Relaxed structures: WCrCN

In WCrCN, every Cr atom was replaced by V or Nb. Each began in the structure of WCrCN, and the atoms and the lattice relaxed within its symmetry.

WNbCN (I-4m2), unstable to distortion according to a learned potential, relaxed in PBEsol (Quantum ESPRESSO):
{"group": "I-4m2", "cell": {"a": 4.364, "c": 8.742}, "sites": [["C", "4f", 0, 0.5, 0.5025], ["N", "4e", 0, 0, 0.2525], ["Nb", "2a", 0, 0, 0], ["Nb", "2c", 0, 0.5, 0.25], ["W", "2b", 0, 0, 0.5], ["W", "2d", 0, 0.5, 0.75]]}

WNbCN (I-4m2), held on the lattice of WCrCN, relaxed in PBEsol (Quantum ESPRESSO):
{"group": "I-4m2", "cell": {"a": 4.21, "c": 8.465}, "sites": [["C", "4f", 0, 0.5, 0.5018], ["N", "4e", 0, 0, 0.2519], ["Nb", "2a", 0, 0, 0], ["Nb", "2c", 0, 0.5, 0.25], ["W", "2b", 0, 0, 0.5], ["W", "2d", 0, 0.5, 0.75]]}
